Relaxed structures: BiSbSe3

Sheets with different numbers of (0001) layers were taken from layered BiSbSe3, stacked as in the bulk. Each sheet stands free in vacuum, and its atoms and in-plane lattice relaxed.

BiSbSe3 (R3m), relaxed in PBE+D3(BJ) (Quantum ESPRESSO):
{"group": "R3m", "cell": {"a": 4.083, "c": 28.157}, "sites": [["Bi", "3a", 0, 0, 0.5997], ["Sb", "3a", 0, 0, 0.4008], ["Se", "3a", 0, 0, 0.002], ["Se", "3a", 0, 0, 0.2091], ["Se", "3a", 0, 0, 0.7883]]}
